Relaxed structures: Pt5Au4

Films of Pt5Au4 were cut with (100) or (110) faces. Each has the bulk's composition, and bare surfaces. Indices refer to the conventional cell of the ordered crystal (I4/mmm). On the cubic axes of the simpler crystal in which Pt and Au aren't told apart, (100) is of the type {110} and (110) is of the type {100}. The in-plane lattice was held at the bulk's, and all atoms relaxed.

Pt5Au4 (I4/mmm), relaxed in r2SCAN+SOC:
{"group": "I4/mmm", "cell": {"a": 8.552, "c": 3.976}, "sites": [["Au", "8i", 0, 0.3302, 0], ["Pt", "2a", 0, 0, 0], ["Pt", "8h", 0.1652, 0.1652, 0.5]]}

The (100) surface of Pt5Au4 (I4/mmm), 8.5 Å film, relaxed in r2SCAN:
18
Lattice="8.5727 0 0 0 3.9698 0 0 0 20.1167" pbc="T T F"
Au 0 0 6.413
Pt 2.961 0 6.667
Pt 5.612 0 6.667
Au 1.442 1.985 7.791
Au 7.13 1.985 7.791
Pt 4.286 1.985 7.956
Au 0 0 9.307
Pt 2.854 0 9.379
Pt 5.718 0 9.379
Pt 1.432 1.985 10.738
Pt 7.141 1.985 10.738
Au 4.286 1.985 10.809
Pt 0 0 12.161
Au 2.844 0 12.325
Au 5.729 0 12.325
Pt 1.325 1.985 13.45
Pt 7.247 1.985 13.45
Au 4.286 1.985 13.704

The (100) surface of Pt5Au4 (I4/mmm), 8.5 Å film, relaxed in PBEsol:
18
Lattice="8.4853 0 0 0 3.9639 0 0 0 20.1167" pbc="T T F"
Au 0 0 6.463
Pt 2.918 0 6.698
Pt 5.567 0 6.698
Au 1.428 1.982 7.825
Au 7.058 1.982 7.825
Pt 4.243 1.982 7.958
Au 0 0 9.322
Pt 2.83 0 9.387
Pt 5.655 0 9.387
Pt 1.413 1.982 10.729
Pt 7.072 1.982 10.729
Au 4.243 1.982 10.795
Pt 0 0 12.159
Au 2.815 0 12.292
Au 5.67 0 12.292
Pt 1.324 1.982 13.419
Pt 7.161 1.982 13.419
Au 4.243 1.982 13.654

The (100) surface of Pt5Au4 (I4/mmm), 8.5 Å film, relaxed in r2SCAN+SOC:
18
Lattice="8.5539 0 0 0 3.9746 0 0 0 20.1167" pbc="T T F"
Au 0 0 6.45
Pt 2.942 0 6.662
Pt 5.612 0 6.662
Au 1.442 1.987 7.8
Au 7.112 1.987 7.8
Pt 4.277 1.987 7.931
Au 0 0 9.325
Pt 2.854 0 9.376
Pt 5.7 0 9.376
Pt 1.423 1.987 10.741
Pt 7.131 1.987 10.741
Au 4.277 1.987 10.792
Pt 0 0 12.186
Au 2.835 0 12.316
Au 5.719 0 12.316
Pt 1.335 1.987 13.455
Pt 7.219 1.987 13.455
Au 4.277 1.987 13.667

The (110) surface of Pt5Au4 (I4/mmm), 12.0 Å film, relaxed in r2SCAN:
18
Lattice="3.9698 0 0 -1.9849 6.0618 0 0 0 22.968" pbc="T T F"
Au 1.985 1.988 6.385
Au 0 4.074 6.385
Pt 0 0 6.64
Pt 0 2.052 8.439
Pt 1.985 4.009 8.439
Pt 1.985 0 8.481
Pt 0 0 10.447
Au 1.985 1.998 10.463
Au 0 4.064 10.463
Pt 1.985 0 12.521
Au 0 1.998 12.505
Au 1.985 4.064 12.505
Pt 0 0 14.487
Pt 1.985 2.052 14.529
Pt 0 4.009 14.529
Pt 1.985 0 16.328
Au 0 1.988 16.583
Au 1.985 4.074 16.583

The (110) surface of Pt5Au4 (I4/mmm), 12.0 Å film, relaxed in PBEsol:
18
Lattice="3.9639 0 0 -1.982 6 0 0 0 22.968" pbc="T T F"
Au 1.982 1.971 6.452
Au 0 4.029 6.452
Pt 0 0 6.672
Pt 1.982 0 8.51
Pt 0 2.021 8.473
Pt 1.982 3.979 8.473
Pt 0 0 10.462
Au 1.982 1.981 10.474
Au 0 4.019 10.474
Pt 1.982 0 12.506
Au 0 1.981 12.494
Au 1.982 4.019 12.494
Pt 0 0 14.458
Pt 1.982 2.021 14.495
Pt 0 3.979 14.495
Pt 1.982 0 16.296
Au 0 1.971 16.516
Au 1.982 4.029 16.516

The (110) surface of Pt5Au4 (I4/mmm), 12.0 Å film, relaxed in r2SCAN+SOC:
18
Lattice="3.9746 0 0 -1.9873 6.0485 0 0 0 22.968" pbc="T T F"
Au 1.987 1.988 6.413
Au 0 4.061 6.413
Pt 0 0 6.629
Pt 0 2.039 8.446
Pt 1.987 4.009 8.446
Pt 1.987 0 8.481
Pt 0 0 10.445
Au 1.987 1.993 10.465
Au 0 4.055 10.465
Pt 1.987 0 12.523
Au 0 1.993 12.503
Au 1.987 4.055 12.503
Pt 0 0 14.487
Pt 1.987 2.039 14.522
Pt 0 4.009 14.522
Pt 1.987 0 16.339
Au 0 1.988 16.555
Au 1.987 4.061 16.555
